Relaxed structures: Mo4Se5Te3

Biaxial strain was applied to Mo4Se5Te3 in the (0001) plane. Positive strain is tensile. The atoms and the rest of the lattice relaxed, so that the only stress is the imposed one.

Mo4Se5Te3 (P3m1), +1.2% biaxial strain in the (0001) plane, relaxed in PBE+D3(BJ) (GPAW):
{"group": "P3m1", "cell": {"a": 3.394, "c": 25.955}, "sites": [["Mo", "1a", 0, 0, 0.3721], ["Mo", "1a", 0, 0, 0.8792], ["Mo", "1c", "2/3", "1/3", 0.1322], ["Mo", "1c", "2/3", "1/3", 0.6262], ["Se", "1a", 0, 0, 0.1944], ["Se", "1a", 0, 0, 0.6885], ["Se", "1c", "2/3", "1/3", 0.309], ["Se", "1c", "2/3", "1/3", 0.4349], ["Se", "1c", "2/3", "1/3", 0.9415], ["Te", "1a", 0, 0, 0.0603], ["Te", "1a", 0, 0, 0.5543], ["Te", "1c", "2/3", "1/3", 0.8073]]}

Mo4Se5Te3 (P3m1), +2.4% biaxial strain in the (0001) plane, relaxed in PBE+D3(BJ) (GPAW):
{"group": "P3m1", "cell": {"a": 3.434, "c": 25.826}, "sites": [["Mo", "1a", 0, 0, 0.3721], ["Mo", "1a", 0, 0, 0.8792], ["Mo", "1c", "2/3", "1/3", 0.1322], ["Mo", "1c", "2/3", "1/3", 0.6262], ["Se", "1a", 0, 0, 0.1942], ["Se", "1a", 0, 0, 0.6883], ["Se", "1c", "2/3", "1/3", 0.3092], ["Se", "1c", "2/3", "1/3", 0.4348], ["Se", "1c", "2/3", "1/3", 0.9413], ["Te", "1a", 0, 0, 0.0605], ["Te", "1a", 0, 0, 0.5546], ["Te", "1c", "2/3", "1/3", 0.8075]]}

Mo4Se5Te3 (P3m1), +3.6% biaxial strain in the (0001) plane, relaxed in PBE+D3(BJ) (GPAW):
{"group": "P3m1", "cell": {"a": 3.474, "c": 25.688}, "sites": [["Mo", "1a", 0, 0, 0.372], ["Mo", "1a", 0, 0, 0.8793], ["Mo", "1c", "2/3", "1/3", 0.1323], ["Mo", "1c", "2/3", "1/3", 0.6262], ["Se", "1a", 0, 0, 0.1941], ["Se", "1a", 0, 0, 0.688], ["Se", "1c", "2/3", "1/3", 0.3093], ["Se", "1c", "2/3", "1/3", 0.4345], ["Se", "1c", "2/3", "1/3", 0.9411], ["Te", "1a", 0, 0, 0.0608], ["Te", "1a", 0, 0, 0.5547], ["Te", "1c", "2/3", "1/3", 0.8078]]}

Mo4Se5Te3 (P3m1), +3.6% biaxial strain in the (0001) plane, other dimensions held, relaxed in PBE+D3(BJ) (GPAW):
{"group": "P3m1", "cell": {"a": 3.474, "c": 26.087}, "sites": [["Mo", "1a", 0, 0, 0.3722], ["Mo", "1a", 0, 0, 0.879], ["Mo", "1c", "2/3", "1/3", 0.132], ["Mo", "1c", "2/3", "1/3", 0.6263], ["Se", "1a", 0, 0, 0.193], ["Se", "1a", 0, 0, 0.6874], ["Se", "1c", "2/3", "1/3", 0.3103], ["Se", "1c", "2/3", "1/3", 0.4339], ["Se", "1c", "2/3", "1/3", 0.9401], ["Te", "1a", 0, 0, 0.0615], ["Te", "1a", 0, 0, 0.5558], ["Te", "1c", "2/3", "1/3", 0.8085]]}
